Crystal record: AcLaTl2SeS3 (Pm)

This crystal was built from AcLaTl2Se4 (P2/m) by replacing 75% of the Se by S in an ordered pattern.

Our DFT code relaxed the cell in HSE06, with our DFT code's soft PAW datasets, plane waves to 590 eV, Gaussian smearing of 0.02 eV, and energies, forces and stresses corrected to twice the k-points along each axis by r2SCAN's change. A copy was also relaxed with r2SCAN (our DFT code) and the machine-learned potential MACE-MPA-0.

Computing times, on virtual CPUs of a shared AMD EPYC server
Method | k-points | One run
HSE06 (our DFT code) | 2×4×2 | 90 s on 2 CPUs
r2SCAN (our DFT code) | 4×6×4 | 2.6 min on 1 CPU
LAK (VASP) | 4×6×4 | not given
MACE-MPA-0 | n/a | under 1 s on 1 CPU
One run is the wall time to compute the 8-atom cell from scratch, at fixed geometry with those k-points, plus any analysis of its bands, orbitals and charges, which differs between methods. Semilocal runs correct the energies, forces and stresses of HSE06 (our DFT code) for a coarse k-mesh, and a single run's time leaves them out.

Spin-orbit coupling is left out of the properties listed below, though the crystal holds Ac and Tl. The formation energy's elemental references include the S8 molecule. The HSE06 k-mesh is coarse, which can put its gap about 0.05 eV off.

data_AcLaTl2SeS3
_symmetry_space_group_name_H-M 'Pm'
_symmetry_Int_Tables_number 6
_cell_length_a 7.592
_cell_length_b 4.387
_cell_length_c 7.943
_cell_angle_alpha 90
_cell_angle_beta 108.72
_cell_angle_gamma 90
loop_
_atom_site_label
_atom_site_fract_x
_atom_site_fract_y
_atom_site_fract_z
Se1 0.2389 0 0.7264
S1 0.7778 0 0.3013
S2 0.2516 0.5 0.2926
S3 0.7373 0.5 0.7002
La1 0.9948 0.5 0.4968
Tl1 0.9937 0 0.0019
Tl2 0.5065 0.5 0.99
Ac1 0.4995 0 0.4908

Band gap (eV): HSE06 gives 2.75, r2SCAN gives 2.39
Formation energy (eV/atom): HSE06 gives −1.657, r2SCAN gives −1.735, MACE-MPA-0 gives −1.510
Volume per atom (Å³): HSE06 gives 31.32, r2SCAN gives 31.23, MACE-MPA-0 gives 31.72
Bulk modulus (GPa): MACE-MPA-0 gives 31
Harmonic-mean hole mass (m_e): r2SCAN gives 0.42
Shear modulus (GPa): MACE-MPA-0 gives 17

In HSE06 the gap is indirect.

At 0 K, HSE06 finds no imaginary vibration at the zone centre.